Relaxed structures: ZrSnS4

In a sheet of ZrSnS4, every S atom was replaced by Se or Te. Each began in the structure of ZrSnS4, and the atoms and the in-plane lattice relaxed within its symmetry.

A sheet of ZrSnS4, relaxed in WC (SIESTA):
6
Lattice="3.6462 0 0 0 6.3925 0 0 0 15.9498" pbc="T T F"
S 1.823 1.005 6.496
S 0 4.245 6.492
Zr 0 0 7.975
Sn 1.823 3.196 7.975
S 0 2.147 9.458
S 1.823 5.388 9.454

A sheet of ZrSnSe4, relaxed in PBE (GPAW):
6
Lattice="3.7914 0 0 0 6.7556 0 0 0 16.1114" pbc="T T F"
Se 1.896 1.069 6.457
Se 0 4.513 6.468
Zr 0 0 8.056
Sn 1.896 3.378 8.056
Se 0 2.243 9.643
Se 1.896 5.686 9.654

A sheet of ZrSnSe4, relaxed in WC (SIESTA):
6
Lattice="3.7547 0 0 0 6.6916 0 0 0 16.1114" pbc="T T F"
Se 1.877 1.059 6.449
Se 0 4.492 6.451
Zr 0 0 8.056
Sn 1.877 3.346 8.056
Se 0 2.199 9.661
Se 1.877 5.632 9.662

A sheet of ZrSnTe4, unstable to distortion according to a learned potential, relaxed in PBE (GPAW):
6
Lattice="3.9799 0 0 0 7.2608 0 0 0 16.3746" pbc="T T F"
Te 1.99 1.145 6.4
Te 0 4.936 6.418
Zr 0 0 8.187
Sn 1.99 3.63 8.187
Te 0 2.324 9.956
Te 1.99 6.116 9.975

A sheet of ZrSnTe4, unstable to distortion according to a learned potential, relaxed in WC (SIESTA):
6
Lattice="3.9475 0 0 0 7.1586 0 0 0 16.3746" pbc="T T F"
Te 1.974 1.132 6.396
Te 0 4.877 6.399
Zr 0 0 8.187
Sn 1.974 3.579 8.187
Te 0 2.282 9.975
Te 1.974 6.027 9.979

A sheet of ZrSnSe4, held on the lattice of ZrSnS4, relaxed in PBE (GPAW):
6
Lattice="3.6751 0 0 0 6.4674 0 0 0 15.9498" pbc="T T F"
Se 1.838 1.024 6.316
Se 0 4.322 6.326
Zr 0 0 7.975
Sn 1.838 3.234 7.975
Se 0 2.145 9.624
Se 1.838 5.443 9.634

A sheet of ZrSnSe4, held on the lattice of ZrSnS4, relaxed in WC (SIESTA):
6
Lattice="3.6483 0 0 0 6.3908 0 0 0 15.9498" pbc="T T F"
Se 1.824 1.009 6.309
Se 0 4.286 6.306
Zr 0 0 7.975
Sn 1.824 3.195 7.975
Se 0 2.105 9.644
Se 1.824 5.382 9.641
